Relaxed structures from a DFT study of interstitial K in HfSiO4 (I41/amd)

They can include metastable forms and reference structures, such as a clean host or a free molecule. Learned potentials proposed many of the starting structures, and made any amorphous part.

A periodic cell (Hf16KO64Si16, net moment 1 μB), relaxed in DD-RSH-CAM:
97
Lattice="6.5812 -6.5812 5.9708 6.5812 6.5812 5.9708 -6.5812 -6.5812 5.9708" pbc="T T T"
O 1.179 -1.636 2.599
O -1.235 -1.749 2.675
Si 0.004 -1.661 3.715
Hf 3.314 1.642 3.719
O 3.277 -0.456 4.118
O 3.261 -2.863 4.162
O 0.055 -2.858 4.798
O -0.023 -0.447 4.784
Hf 0.044 -4.946 5.203
Si 3.276 -1.641 5.221
O 2.071 -4.966 5.647
O 4.437 -4.897 5.59
O -1.967 -4.822 5.591
O 2.071 1.614 5.624
O 4.476 1.605 5.649
O -4.333 -4.629 5.66
O 2.078 -1.634 6.305
O 4.486 -1.641 6.291
K -4.885 -6.53 6.729
Si 3.278 -4.949 6.714
Si -3.08 -4.732 6.721
Hf -0.006 -1.655 6.72
Hf 6.584 -1.664 6.715
Si 3.265 1.614 6.72
Hf 6.418 4.766 6.722
O 0.006 -6.145 7.144
O 6.541 -3.736 7.133
O 6.589 0.377 7.134
O 6.536 2.753 7.127
O 6.126 -6.123 7.195
O -0.001 -3.727 7.153
O 3.277 -6.148 7.795
O -2.972 -5.985 7.781
O 3.283 -3.736 7.765
O 3.264 0.42 7.816
O 3.254 2.825 7.791
O -3.173 -3.619 7.851
Hf -3.238 -8.325 8.223
Hf 3.267 -8.239 8.223
Si 0.003 -4.939 8.218
Si 6.445 -4.929 8.221
Hf 3.283 -1.662 8.206
Si 6.566 1.567 8.211
O -1.184 -8.246 8.631
O 1.212 -8.228 8.639
O 7.776 -1.663 8.632
O -1.207 -1.596 8.645
O 5.364 -1.643 8.632
O 1.203 -1.673 8.656
O 7.772 -5.02 9.16
O -1.174 -4.926 9.329
O 1.214 -4.938 9.286
O 5.365 1.587 9.27
O 7.781 1.611 9.273
O 5.341 -4.851 9.374
Si 0.01 -8.223 9.706
Hf 3.272 -4.96 9.708
Si 6.57 -1.662 9.706
Si -0.009 -1.645 9.728
Hf 9.86 1.629 9.704
Hf 3.293 1.663 9.722
O 3.376 -2.89 10.039
O 3.305 -9.406 10.085
O 3.294 -7.018 10.127
O 9.818 -2.867 10.141
O 9.844 -0.452 10.14
O 3.214 -0.458 10.25
O -0.013 -9.417 10.781
O 0.003 -7.021 10.772
O -0.096 -2.885 10.767
O 6.592 -2.868 10.781
O 0.017 -0.471 10.845
O 6.57 -0.456 10.781
Hf -0.092 -11.47 11.188
Si 3.293 -8.228 11.195
Hf -0.006 -4.966 11.193
Hf 6.569 -4.95 11.207
Si 3.303 -1.784 11.19
Si 9.8 -1.666 11.201
O 2.083 -4.954 11.618
O 4.496 -4.949 11.649
O 2.109 -2.098 12.219
O 2.086 -8.226 12.268
O 4.505 -8.234 12.26
O 4.497 -1.692 12.278
O 10.985 -1.697 12.286
O 8.61 -1.642 12.279
Si 3.283 -4.955 12.699
Hf 6.567 -1.65 12.697
O 6.599 -6.154 13.108
O 6.592 -3.747 13.121
O 3.266 -6.162 13.765
O 3.334 -3.795 13.821
Hf 3.285 -8.188 14.206
Si 6.591 -4.956 14.192
O 5.369 -4.971 15.251
O 7.776 -4.955 15.295

A periodic cell (Hf16KO64Si16, charge -1), relaxed in DD-RSH-CAM:
97
Lattice="6.5812 -6.5812 5.9708 6.5812 6.5812 5.9708 -6.5812 -6.5812 5.9708" pbc="T T T"
O 1.197 -1.633 2.623
O -1.213 -1.648 2.661
Si 0.023 -1.65 3.71
Hf 3.256 1.661 3.708
O 3.299 -2.86 4.103
O 3.337 -0.417 4.126
O -0.006 -2.854 4.778
O 0.006 -0.431 4.772
Hf -0.027 -4.932 5.217
Si 3.332 -1.651 5.156
O -4.531 -4.996 5.614
O -2.118 -4.954 5.649
O 2.059 -4.935 5.597
O 4.462 -4.903 5.615
O 2.075 1.631 5.636
O 4.471 1.652 5.626
O 2.109 -1.645 6.198
O 4.522 -1.669 6.263
Si 3.256 -4.954 6.667
Si -3.337 -4.934 6.706
Hf -0.022 -1.619 6.688
Si 3.282 1.642 6.703
Hf 6.527 4.949 6.734
Hf 6.616 -1.636 6.754
O 0.121 -6.064 7.145
O -0.059 -3.696 7.115
O 6.536 2.862 7.142
O 6.516 -6.131 7.174
O 6.576 -3.723 7.158
O 6.532 0.45 7.157
O 3.273 -3.758 7.723
O -3.448 -6.065 7.842
O 3.256 -6.149 7.767
O -3.315 -3.695 7.754
O 3.306 0.431 7.75
O 3.258 2.831 7.794
Hf -3.197 -8.152 8.146
Hf 3.249 -1.663 8.08
Hf 3.3 -8.259 8.207
Si -0.045 -4.877 8.204
Si 6.534 -4.915 8.231
Si 6.549 1.658 8.215
O 1.136 -1.547 8.369
O -1.173 -1.602 8.637
O 7.829 -1.579 8.593
O 1.248 -8.197 8.701
O 5.391 -1.699 8.688
O -1.15 -8.307 8.825
O -1.267 -4.957 9.242
O 1.134 -4.936 9.293
O 5.319 -4.858 9.3
O 7.742 -4.947 9.3
O 5.346 1.649 9.293
O 7.77 1.676 9.262
Hf 3.179 -4.995 9.621
Si 6.671 -1.618 9.703
Hf 3.26 1.597 9.693
Hf 9.857 1.669 9.671
Si 0.069 -8.232 9.815
Si 0.105 -1.558 9.76
O 2.773 -2.872 9.851
O 3.2 -0.488 10.013
O 3.288 -9.46 10.13
O 3.27 -7.045 10.089
O 9.86 -2.837 10.121
O 9.869 -0.425 10.14
O 6.791 -2.853 10.735
Si 2.132 -1.548 10.669
O 0.044 -7.004 10.846
O -0.22 -2.88 10.766
O 6.605 -0.416 10.772
O 0.108 -9.439 10.864
Hf -0.056 -11.529 11.207
Si 3.284 -8.239 11.186
Hf 6.618 -4.965 11.186
Hf -0.053 -4.891 11.202
K 4.52 -2.718 11.181
Si 9.871 -1.635 11.205
O 4.446 -5.062 11.574
O 2.044 -4.939 11.6
O 2.096 -8.204 12.265
O 4.491 -8.202 12.254
O 2.096 -1.679 12.283
O 11.045 -1.685 12.321
O 8.688 -1.617 12.304
Si 3.254 -4.981 12.667
O 4.699 -1.17 12.688
Hf 6.617 -1.529 12.871
O 6.536 -6.085 13.058
O 6.529 -3.689 13.078
O 3.345 -3.716 13.663
O 3.253 -6.141 13.778
Hf 3.366 -8.217 14.192
Si 6.539 -4.896 14.157
O 7.751 -4.954 15.226
O 5.345 -4.867 15.234
O 6.199 -6.93 16.785

A periodic cell (Hf16KO64Si16, atomic moments summing to 0.9 μB), relaxed in r2SCAN:
97
Lattice="6.5812 -6.5812 5.9708 6.5812 6.5812 5.9708 -6.5812 -6.5812 5.9708" pbc="T T T"
K 1.597 0.048 2.227
O -1.215 -1.695 2.645
O 1.198 -2.122 2.705
Si -0.008 -1.788 3.736
Hf 3.374 1.697 3.738
O 3.271 -0.456 4.077
O 3.39 -2.891 4.154
O 0.083 -0.444 4.674
O -0.087 -2.899 4.895
Hf 0.021 -4.962 5.22
Si 3.301 -1.642 5.199
O -2.041 -4.85 5.546
O 2.068 -4.934 5.637
O 4.474 -4.92 5.59
O 2.084 1.625 5.596
O 4.511 1.608 5.641
O -4.496 -5.027 5.77
O 2.076 -1.673 6.273
O 4.51 -1.593 6.286
Si -3.151 -4.933 6.706
Si 3.289 -4.939 6.709
Hf 0.008 -1.662 6.722
Hf 6.587 -1.605 6.689
Si 3.279 1.625 6.706
Hf 6.524 4.846 6.705
O 0.012 -6.16 7.128
O 6.247 -6.005 7.14
O 6.467 -3.616 7.068
O 6.607 0.411 7.128
O 6.532 2.798 7.069
O 0.006 -3.725 7.161
O -2.811 -6.14 7.734
O 3.287 -6.156 7.788
O -3.248 -3.728 7.798
O 3.293 -3.715 7.78
O 3.271 0.415 7.794
O 3.278 2.847 7.78
Hf -3.129 -8.395 8.205
Hf 3.303 -8.231 8.199
Si 0.009 -4.951 8.214
Si 6.374 -4.735 8.207
Hf 3.295 -1.655 8.206
Si 6.591 1.63 8.198
O -1.125 -8.281 8.61
O 1.271 -8.222 8.615
O 5.355 -1.655 8.632
O -1.207 -1.638 8.633
O 1.224 -1.632 8.618
O 7.796 -1.647 8.625
O 1.228 -4.967 9.284
O -1.158 -4.891 9.344
O 5.255 -4.824 9.345
O 7.644 -4.611 9.274
O 5.365 1.634 9.251
O 7.801 1.629 9.285
Si 0.072 -8.248 9.697
Hf 3.245 -4.948 9.724
Si 0.014 -1.638 9.707
Si 6.578 -1.649 9.703
Hf 3.303 1.631 9.69
Hf 9.881 1.62 9.703
O 3.279 -9.462 10.113
O 3.305 -7.027 10.113
O 3.233 -2.87 10.124
O 9.884 -2.841 10.112
O 3.315 -0.436 10.14
O 9.867 -0.425 10.121
O 0.054 -9.462 10.759
O 0.026 -7.021 10.762
O 0.03 -2.87 10.772
O 6.561 -2.834 10.822
O 0.015 -0.444 10.817
O 6.573 -0.427 10.775
Hf -0.022 -11.523 11.209
Si 3.303 -8.245 11.192
Hf 0.008 -4.949 11.192
Hf 6.581 -4.919 11.175
Si 3.283 -1.662 11.212
Si 9.858 -1.637 11.192
O 2.08 -4.968 11.621
O 4.52 -4.996 11.625
O 2.085 -8.246 12.271
O 4.52 -8.223 12.27
O 4.531 -1.753 12.258
O 11.062 -1.663 12.272
O 2.096 -1.635 12.333
O 8.646 -1.645 12.262
Si 3.306 -5.014 12.686
Hf 6.601 -1.66 12.679
O 6.611 -6.173 13.074
O 6.623 -3.746 13.103
O 3.281 -6.213 13.769
O 3.337 -3.817 13.774
Hf 3.289 -8.245 14.185
Si 6.61 -4.97 14.177
O 5.386 -4.981 15.251
O 7.813 -4.971 15.282
